Relaxed structures from a DFT study of C on Pb's site in PbTiO3 (P4mm)

They can include metastable forms and reference structures, such as a clean host or a free molecule. Learned potentials proposed many of the starting structures, and made any amorphous part.

A periodic cell (CO36Pb11Ti12), relaxed in r2SCAN:
60
Lattice="7.6846 -3.8423 4.4826 3.8423 7.6846 -4.4826 -3.8423 7.6846 4.4826" pbc="T T T"
O 3.875 5.665 -2.527
Ti 1.999 5.766 -2.252
Ti 5.756 5.752 -2.169
O 1.992 1.923 -0.631
O 1.937 9.615 -0.58
O 1.9 5.697 -0.491
O 5.864 5.661 -0.411
Pb 0.167 3.554 0.033
Pb 7.636 7.526 0.044
Pb 0.149 7.808 0.014
Pb 3.848 3.808 0.147
Pb 3.841 7.667 0.141
Pb -0.041 11.528 0.137
Pb 3.842 11.496 0.115
Pb 7.851 3.788 0.151
O 5.775 7.669 1.643
O 0.036 9.62 1.648
O 5.734 -0.009 1.708
O 7.679 1.841 1.721
O 3.887 1.913 1.732
O 1.943 3.813 1.683
O 3.865 5.738 1.714
O -0.016 5.767 1.713
O 7.715 5.755 1.682
O 1.936 7.691 1.673
O 3.852 9.606 1.673
O 1.956 11.529 1.737
O 0.037 1.943 1.793
O 5.815 3.791 1.792
O 9.53 3.806 1.883
O 2.038 -0.029 2.013
Ti 1.895 5.737 2.097
Ti 9.679 5.723 2.134
Ti 5.798 5.751 2.119
Ti 5.817 9.581 2.095
Ti 1.904 1.852 2.226
Ti 5.816 1.908 2.163
Ti 1.944 9.624 2.172
O 5.787 9.504 3.844
O 5.695 -1.905 3.929
O 1.91 5.741 3.863
O 5.848 5.847 3.887
O 1.914 9.567 3.939
O 5.831 1.867 4.016
O 1.88 2.014 3.984
O -2.66 6.635 4.006
Pb 3.729 3.96 4.527
Pb 3.89 7.694 4.585
Pb 0.033 7.715 4.675
Ti 5.799 1.89 5.906
O 5.795 3.854 6.026
O 3.864 1.94 6.069
O 1.898 3.846 6.138
O 5.782 7.666 6.139
O 5.769 0.017 6.159
O -0.013 5.738 6.181
O 3.834 5.765 6.177
Ti 5.777 5.719 6.575
Ti 1.906 5.737 6.661
C 4.097 3.457 8.642

A periodic cell (CO36Pb11Ti12, charge +2), relaxed in HSE06:
60
Lattice="7.6846 -3.8423 4.4826 3.8423 7.6846 -4.4826 -3.8423 7.6846 4.4826" pbc="T T T"
O 2.671 7.688 -2.886
O 4.99 7.689 -2.897
C 3.831 8.216 -2.937
O 3.848 5.351 -2.714
Ti 5.717 5.622 -2.483
O 1.911 9.623 -0.756
O 1.882 5.743 -0.728
O 5.771 5.748 -0.75
O 1.969 1.938 -0.464
Pb 7.599 3.838 -0.064
Pb 3.867 3.969 -0.073
Pb -0.05 7.726 0.123
Pb -0.03 11.437 0.067
Pb 3.919 11.461 0.115
Pb 3.866 7.72 0.18
O 5.695 3.839 1.538
O -0.016 1.831 1.562
O 3.861 1.771 1.648
O 7.774 2.092 1.608
O 1.928 3.878 1.643
O 3.819 5.788 1.619
O 5.876 0.015 1.653
O 7.683 5.603 1.657
O -0.018 5.756 1.673
O 1.889 7.691 1.672
O 5.831 7.653 1.663
O 3.878 9.518 1.707
O -0.003 9.647 1.748
O 2.081 11.459 1.684
Ti 2.086 2.086 1.942
Ti 9.664 1.767 2.024
Ti 5.84 1.952 2.016
Ti 9.455 5.94 2.018
Ti 5.72 5.73 2.09
Ti 1.897 5.79 2.107
Ti 1.925 9.57 2.164
Ti -1.951 9.553 2.312
Ti 5.792 9.603 2.254
O 1.96 1.883 3.665
O 5.861 1.949 3.747
O 5.723 5.691 3.807
O 1.917 5.786 3.832
O 5.671 -1.82 3.935
O 1.963 9.597 3.891
O -1.889 5.694 3.968
O 5.768 9.495 3.958
Pb 7.611 0.23 4.414
Pb 3.739 0.135 4.484
Pb 0.161 7.599 4.49
Pb 3.863 7.589 4.582
Pb 3.837 3.865 4.705
O -0.047 5.941 6.142
O 5.742 0.05 6.163
O 3.838 1.943 6.203
O 5.793 3.843 6.248
O 5.621 7.603 6.22
O 1.82 3.847 6.257
O 3.822 5.681 6.258
Ti 5.737 1.967 6.746
Ti 1.916 5.772 6.715

A periodic cell (CO36Pb11Ti12, charge +1, net moment 1 μB), relaxed in HSE06:
60
Lattice="7.6846 -3.8423 4.4826 3.8423 7.6846 -4.4826 -3.8423 7.6846 4.4826" pbc="T T T"
C 3.419 8.116 -3.228
O 3.859 5.626 -2.705
Ti 5.752 5.8 -2.402
O 1.903 9.614 -0.751
O 5.83 5.738 -0.663
O 1.839 5.751 -0.721
O 2 1.914 -0.519
Pb 7.525 3.842 -0.088
Pb 3.85 3.88 0.002
Pb 7.535 7.795 -0.017
Pb -0.023 7.731 0.121
Pb 0.05 11.551 0.139
Pb 3.825 7.726 0.161
Pb 3.894 11.511 0.162
O -0.041 1.592 1.514
O 9.936 3.892 1.5
O 3.912 1.967 1.643
O 7.748 2.029 1.606
O 1.823 3.805 1.597
O 5.764 3.869 1.569
O 3.793 5.741 1.601
O -0.016 5.792 1.634
O 5.753 7.671 1.627
O 1.983 11.489 1.647
O 5.812 0.012 1.705
O 7.64 5.736 1.679
O 1.919 7.687 1.657
O -0.01 9.614 1.712
O 3.863 9.563 1.7
O 2.069 -0.021 1.751
Ti 9.629 1.756 2.035
Ti 2.11 1.911 2.001
Ti 9.393 5.982 2.034
Ti 5.846 1.946 2.067
Ti 1.886 5.732 2.09
Ti 5.684 5.753 2.098
Ti 1.92 9.605 2.146
Ti 5.792 9.599 2.245
Ti -1.932 9.542 2.263
O 1.997 1.918 3.731
O 5.859 1.96 3.789
O 1.945 5.719 3.806
O 5.674 5.739 3.812
O -1.842 5.719 3.926
O 5.756 9.475 3.946
O 1.97 9.658 3.873
O 5.689 -1.839 3.971
Pb 7.676 0.191 4.446
Pb 0.016 7.583 4.598
Pb 3.818 7.589 4.582
Pb 3.811 3.847 4.674
O 0.066 5.721 6.145
O 5.83 0.053 6.169
O 3.856 1.873 6.206
O 5.771 3.841 6.214
O 3.837 5.732 6.23
O 5.7 7.622 6.209
O 1.933 3.812 6.264
Ti 5.748 1.972 6.7
Ti 1.938 5.755 6.745

A periodic cell (CO36Pb11Ti12), relaxed in HSE06:
60
Lattice="7.6846 -3.8423 4.4826 3.8423 7.6846 -4.4826 -3.8423 7.6846 4.4826" pbc="T T T"
C 3.389 8.131 -3.528
O 3.868 5.598 -2.636
Ti 5.752 5.8 -2.38
O 1.84 5.776 -0.693
O 1.996 1.959 -0.553
O 5.872 5.739 -0.641
O 1.886 9.63 -0.61
Pb 3.846 3.848 0.03
Pb 7.624 3.852 -0.021
Pb 7.595 7.731 0.016
Pb -0.025 7.712 0.145
Pb 3.831 7.714 0.134
Pb 3.884 11.524 0.138
Pb 0.027 11.587 0.166
O -0.102 1.595 1.555
O 3.881 1.977 1.632
O 7.738 2.03 1.621
O 1.805 3.804 1.605
O 5.768 3.862 1.586
O 9.914 3.942 1.556
O 3.807 5.735 1.615
O -0.021 5.785 1.632
O 5.767 7.657 1.63
O 5.791 0.026 1.658
O 7.685 5.707 1.709
O 1.912 7.681 1.658
O -0.015 9.63 1.707
O 3.872 9.557 1.683
O 1.991 11.498 1.657
O 2.109 -0.027 1.783
Ti 2.034 1.877 2.014
Ti 9.647 1.836 2.071
Ti 5.817 1.944 2.07
Ti 1.894 5.732 2.088
Ti 5.713 5.748 2.101
Ti 1.93 9.612 2.121
Ti 9.456 5.916 2.162
Ti 5.794 9.594 2.217
O 1.97 1.915 3.739
O 5.817 1.932 3.792
O 1.945 5.713 3.804
O 5.687 5.745 3.815
O 1.966 9.663 3.847
O 5.64 -1.792 3.879
O -1.833 5.707 3.915
O 5.73 9.48 3.917
Pb 7.667 0.096 4.496
Pb -0.021 7.611 4.586
Pb 3.847 7.638 4.581
Pb 3.824 3.843 4.673
O 0.059 5.719 6.104
O 5.85 0.005 6.199
O 3.865 1.861 6.197
O 1.936 3.805 6.222
O 5.768 3.841 6.21
O 3.839 5.754 6.191
O 5.701 7.662 6.192
Ti 5.753 1.951 6.695
Ti 5.748 5.727 6.711
Ti 1.929 5.762 6.67

A periodic cell (CO36Pb11Ti12, charge -2), relaxed in HSE06:
60
Lattice="7.6846 -3.8423 4.4826 3.8423 7.6846 -4.4826 -3.8423 7.6846 4.4826" pbc="T T T"
O 3.783 5.651 -2.53
Ti 1.944 5.844 -2.267
Ti 5.689 5.825 -2.329
O 1.943 1.939 -0.563
O 5.782 5.776 -0.587
O 1.919 9.657 -0.619
O 1.908 5.808 -0.542
Pb 0.01 3.796 0.12
Pb 3.841 3.879 0.142
Pb 0.028 7.739 0.111
Pb 3.829 7.7 0.139
Pb 7.599 7.664 0.091
Pb 7.732 3.87 0.195
Pb 3.918 11.447 0.185
Pb -0.101 11.587 0.239
O 0.055 5.787 1.463
O 1.927 3.854 1.622
O 7.636 1.915 1.746
O 3.865 1.982 1.728
O 5.767 3.866 1.745
O 3.838 5.783 1.652
O 7.648 5.806 1.682
O 1.911 7.733 1.657
O 5.729 7.702 1.681
O -0.033 9.619 1.742
O 3.842 9.594 1.723
O 1.935 11.529 1.694
O 1.984 0.012 1.798
O 5.735 0.03 1.803
O -0.034 2.029 1.765
O 9.492 3.86 1.841
Ti 1.834 1.885 2.099
Ti 1.875 5.771 2.062
Ti 9.628 5.759 2.136
Ti 5.749 1.973 2.242
Ti 5.749 5.795 2.153
Ti 1.905 9.649 2.157
Ti 5.766 9.608 2.207
O -1.194 5.812 3.651
O 1.851 1.959 3.825
O 1.858 5.763 3.788
O 5.72 5.837 3.872
O 5.751 9.522 3.925
O 1.92 9.63 3.879
O 5.663 -1.912 3.957
O 5.704 1.994 3.977
C -2.41 5.835 3.955
Pb 3.747 3.9 4.615
Pb 3.832 7.71 4.706
Pb 0.1 7.797 4.728
O 3.707 1.95 6
O 5.703 0.048 6.136
O 5.721 3.881 6.131
O 1.876 3.854 6.228
O 0.001 5.769 6.189
O 3.786 5.772 6.219
O 5.688 7.677 6.209
Ti 5.695 1.949 6.379
Ti 1.868 5.758 6.732
Ti 5.717 5.758 6.695

A periodic cell (CO36Pb11Ti12, charge +2), relaxed in DD-RSH-CAM:
60
Lattice="7.6846 -3.8423 4.4826 3.8423 7.6846 -4.4826 -3.8423 7.6846 4.4826" pbc="T T T"
O 2.679 7.691 -2.866
O 4.982 7.691 -2.878
C 3.831 8.213 -2.915
O 3.841 5.349 -2.726
Ti 5.7 5.601 -2.489
O 5.758 5.72 -0.769
O 1.904 9.638 -0.784
O 1.886 5.724 -0.747
O 1.967 1.951 -0.465
Pb 7.585 3.835 -0.051
Pb 3.868 3.978 -0.053
Pb -0.051 7.736 0.146
Pb -0.031 11.431 0.077
Pb 3.916 11.465 0.137
Pb 3.866 7.723 0.197
O 5.717 3.844 1.534
O 5.856 0.007 1.641
O -0.015 1.817 1.58
O 3.864 1.799 1.63
O 7.771 2.061 1.597
O 1.92 3.888 1.641
O 7.688 5.631 1.639
O 3.829 5.787 1.619
O -0.014 5.772 1.666
O 1.906 7.691 1.672
O 5.818 7.661 1.657
O 3.878 9.528 1.71
O 2.059 11.444 1.676
O -0.001 9.631 1.757
Ti 2.09 2.102 1.929
Ti 9.668 1.75 2.02
Ti 5.833 1.95 2.008
Ti 9.456 5.956 2.006
Ti 5.733 5.732 2.086
Ti 1.903 5.79 2.11
Ti 1.928 9.565 2.17
Ti -1.952 9.549 2.322
Ti 5.789 9.6 2.262
O 1.972 1.892 3.635
O 5.865 1.943 3.727
O 5.731 5.689 3.789
O 1.912 5.798 3.823
O 5.667 -1.812 3.926
O 1.968 9.6 3.886
O -1.881 5.687 3.961
O 5.764 9.486 3.955
Pb 7.606 0.252 4.414
Pb 3.725 0.148 4.491
Pb 0.174 7.589 4.504
Pb 3.873 7.588 4.6
Pb 3.834 3.871 4.738
O -0.057 5.916 6.136
O 5.749 0.06 6.155
O 3.837 1.936 6.212
O 5.638 7.587 6.216
O 1.834 3.844 6.265
O 5.783 3.84 6.255
O 3.819 5.694 6.267
Ti 5.741 1.962 6.748
Ti 1.913 5.77 6.719

A periodic cell (CO36Pb11Ti12, charge +1, net moment 1 μB), relaxed in DD-RSH-CAM:
60
Lattice="7.6846 -3.8423 4.4826 3.8423 7.6846 -4.4826 -3.8423 7.6846 4.4826" pbc="T T T"
C 3.403 8.128 -3.203
O 3.856 5.625 -2.71
Ti 5.745 5.803 -2.408
O 1.881 9.634 -0.766
O 1.834 5.733 -0.736
O 5.829 5.736 -0.682
O 2 1.917 -0.531
Pb 7.514 3.839 -0.071
Pb 3.844 3.876 0.023
Pb 7.523 7.804 -0.003
Pb -0.024 7.738 0.143
Pb 0.054 11.552 0.147
Pb 3.822 7.733 0.185
Pb 3.891 11.519 0.179
O -0.055 1.594 1.532
O 9.932 3.904 1.523
O 3.92 1.958 1.637
O 7.751 2.011 1.601
O 1.837 3.803 1.597
O 5.769 3.866 1.567
O 3.8 5.745 1.597
O -0.009 5.787 1.63
O 5.745 7.677 1.625
O 2.071 -0.022 1.741
O 5.814 0.004 1.704
O 7.633 5.747 1.67
O 1.925 7.687 1.658
O -0.003 9.613 1.723
O 3.861 9.572 1.702
O 1.978 11.489 1.651
Ti 9.631 1.746 2.032
Ti 2.119 1.904 1.988
Ti 9.379 5.997 2.033
Ti 5.848 1.941 2.059
Ti 1.893 5.729 2.087
Ti 5.692 5.752 2.092
Ti 1.922 9.603 2.143
Ti 5.792 9.598 2.247
Ti -1.927 9.541 2.258
O 2.013 1.911 3.706
O 5.869 1.955 3.769
O 1.947 5.714 3.79
O 5.676 5.733 3.792
O -1.833 5.711 3.909
O 5.751 9.478 3.937
O 1.981 9.668 3.86
O 5.689 -1.842 3.958
Pb 7.676 0.208 4.457
Pb 0.012 7.57 4.611
Pb 3.824 7.577 4.596
Pb 3.811 3.859 4.701
O 0.062 5.719 6.148
O 5.819 0.06 6.164
O 3.853 1.884 6.211
O 5.778 3.837 6.219
O 3.84 5.73 6.24
O 5.707 7.615 6.208
O 1.929 3.811 6.269
Ti 5.751 1.966 6.695
Ti 1.937 5.753 6.742

A periodic cell (CO36Pb11Ti12), relaxed in DD-RSH-CAM:
60
Lattice="7.6846 -3.8423 4.4826 3.8423 7.6846 -4.4826 -3.8423 7.6846 4.4826" pbc="T T T"
C 3.37 8.149 -3.492
O 3.867 5.605 -2.644
Ti 5.753 5.8 -2.38
O 5.875 5.743 -0.657
O 1.839 5.765 -0.709
O 1.998 1.961 -0.563
O 1.871 9.639 -0.612
Pb 3.854 3.845 0.044
Pb 7.614 3.848 -0.007
Pb -0.017 3.941 0.031
Pb 7.591 7.736 0.026
Pb -0.031 7.71 0.156
Pb 3.834 7.719 0.155
Pb 3.885 11.525 0.156
Pb 0.031 11.583 0.179
O -0.112 1.609 1.571
O 3.882 1.971 1.626
O 7.739 2.014 1.615
O 1.821 3.804 1.599
O 5.772 3.86 1.585
O 9.902 3.951 1.574
O 3.807 5.738 1.611
O -0.017 5.781 1.633
O 5.766 7.661 1.631
O 5.797 0.021 1.654
O 7.681 5.72 1.709
O 1.913 7.681 1.655
O -0.013 9.622 1.711
O 3.869 9.56 1.683
O 1.989 11.501 1.651
O 2.104 -0.028 1.774
Ti 2.04 1.875 2.012
Ti 9.645 1.832 2.067
Ti 5.817 1.939 2.065
Ti 1.9 5.729 2.087
Ti 5.712 5.748 2.096
Ti 1.929 9.617 2.12
Ti 9.453 5.917 2.17
Ti 5.793 9.594 2.214
O 1.978 1.907 3.721
O 5.826 1.925 3.773
O 1.941 5.71 3.789
O 5.689 5.742 3.797
O 1.973 9.667 3.833
O 5.639 -1.793 3.863
O -1.826 5.702 3.899
O 5.726 9.479 3.902
Pb -0.018 7.603 4.603
Pb 3.849 7.631 4.592
Pb 3.827 3.845 4.68
O 0.059 5.716 6.099
O 5.837 0.009 6.206
O 3.864 1.871 6.202
O 1.939 3.806 6.221
O 5.771 3.84 6.216
O 3.844 5.747 6.195
O 5.705 7.661 6.193
Ti 5.755 1.949 6.69
Ti 5.753 5.729 6.712
Ti 1.928 5.764 6.667

A periodic cell (CO36Pb11Ti12, charge -2), relaxed in DD-RSH-CAM:
60
Lattice="7.6846 -3.8423 4.4826 3.8423 7.6846 -4.4826 -3.8423 7.6846 4.4826" pbc="T T T"
O 3.783 5.658 -2.537
Ti 1.948 5.849 -2.27
Ti 5.685 5.827 -2.33
O 1.95 1.943 -0.583
O 1.912 5.808 -0.555
O 5.777 5.775 -0.603
O 1.916 9.658 -0.636
Pb 0.015 3.787 0.141
Pb 0.034 7.736 0.128
Pb 7.598 7.66 0.11
Pb 3.842 3.866 0.159
Pb 7.736 3.866 0.213
Pb 3.828 7.703 0.154
Pb 3.913 11.457 0.208
Pb -0.101 11.592 0.26
O 0.06 5.784 1.461
O 1.929 3.851 1.62
O 3.839 5.781 1.645
O 3.868 1.978 1.731
O 5.765 3.864 1.747
O 7.646 5.803 1.679
O 1.912 7.734 1.653
O 5.727 7.698 1.679
O -0.031 9.622 1.736
O 3.838 9.601 1.716
O 1.933 11.527 1.702
O 1.987 0.015 1.811
O 5.736 0.033 1.806
O 7.637 1.914 1.757
O -0.031 2.031 1.773
O 9.487 3.86 1.841
Ti 1.832 1.884 2.106
Ti 1.881 5.772 2.06
Ti 5.747 5.793 2.148
Ti 9.632 5.758 2.136
Ti 5.749 1.976 2.248
Ti 1.904 9.648 2.159
Ti 5.759 9.603 2.2
O -1.193 5.809 3.632
O 1.853 1.972 3.819
O 1.859 5.76 3.769
O 5.652 -1.912 3.943
C -2.388 5.836 3.944
O 5.72 5.839 3.854
O 5.742 9.516 3.905
O 1.914 9.62 3.867
O 5.705 1.997 3.971
Pb 3.745 3.901 4.633
Pb 3.836 7.719 4.72
Pb 0.092 7.791 4.75
O 3.696 1.952 5.997
O 5.704 0.042 6.128
O 5.721 3.882 6.128
O 1.876 3.857 6.231
O 0.001 5.771 6.19
O 3.786 5.776 6.226
O 5.694 7.677 6.206
Ti 5.688 1.947 6.375
Ti 1.867 5.76 6.729
Ti 5.722 5.754 6.689
